Computed properties of CrNi6As (P4/mmm)

This crystal was modelled from CrNi6Sb (P4/mmm) by replacing Sb by As.

VASP relaxed the cell in r2SCAN, with PBE PAW potentials (Cr, Ni, As), a 450 eV cutoff, Gaussian smearing of 0.1 eV. That geometry also served for MVS (VASP). A copy was also relaxed with PBEsol (VASP) and the machine-learned potential MACE-MPA-0.

Computing times, on virtual CPUs of a shared Intel Xeon server
Method | k-points | One run
r2SCAN (VASP) | 10×10×5 | not given
r2SCAN (GPAW) | 10×10×5 | 7.4 min on 8 CPUs
PBEsol (VASP) | 10×10×5 | not given
MVS (VASP) | 10×10×5 | not given
MACE-MPA-0 | n/a | under 1 s on 1 CPU
PBEsol+DMFT (w2dynamics) | 12×12×6 | not given
One run is the wall time to compute the 8-atom cell from scratch, at fixed geometry with those k-points, plus any analysis of its bands, orbitals and charges, which differs between methods. DMFT's k-points and times are for primitive cells, which can have fewer atoms, and one run covers its bands and all the iterations of its loop.

r2SCAN tends to overstate a metal's moments. MVS is the meta-GGA “made very simple”, a forerunner of SCAN. The density of states is a broadened average over interpolated bands, and can be 20% or more from the value at the Fermi level itself. Bulk CrNi6As was computed with parallel spins. At its relaxed geometry under PBEsol, the lower of two antiparallel starts ends about 30 meV per magnetic atom higher, and no other order was tried. That test may not hold for r2SCAN, which finds much larger moments.

The crystal is tetragonal (P4/mmm). Its primitive cell in extended XYZ format, in Å:
8
Lattice="2.5198 0 2.5198 2.5198 0 -2.5198 0 7.0721 0" pbc="T T T"
Cr 0 0 0
Ni 2.52 0 0
Ni 2.52 3.536 0
Ni 1.26 1.774 -1.26
Ni 1.26 5.298 -1.26
Ni 1.26 1.774 1.26
Ni 1.26 5.298 1.26
As 0 3.536 0

Property | r2SCAN | PBEsol | MACE-MPA-0 | MVS
Formation energy (eV/atom) | −0.066 | −0.107 | −0.066 | n/a
Spin moment per atom (μB) | 0.72 | 0.30 | n/a | 0.79
Volume per atom (Å³) | 11.23 | 10.88 | 11.43 | n/a
Bulk modulus (GPa) | n/a | n/a | 188 | n/a
Density of states at E_F (states/eV per atom) | 1.01 | 1.05 | n/a | 0.96

It has no band gap in r2SCAN, and the states at the Fermi level are mainly Ni d and Cr d. Dynamical mean-field theory (PBEsol+DMFT in w2dynamics; U = 4.5 eV and J = 0.7 eV on Cr d; U = 8.5 eV and J = 0.93 eV on Ni d; a static U of 2 eV on As p) describes the paramagnet at 600 K. Such results depend on U and J, and some true Mott insulators stay metals. The paramagnet is a bad metal, in which d electrons of Cr scatter too strongly to form quasiparticles, so it has no mass enhancement. It has unscreened d moments of up to 2.9 μB.

At 0 K, MACE-MPA-0 finds no imaginary vibration in a supercell of 32 atoms.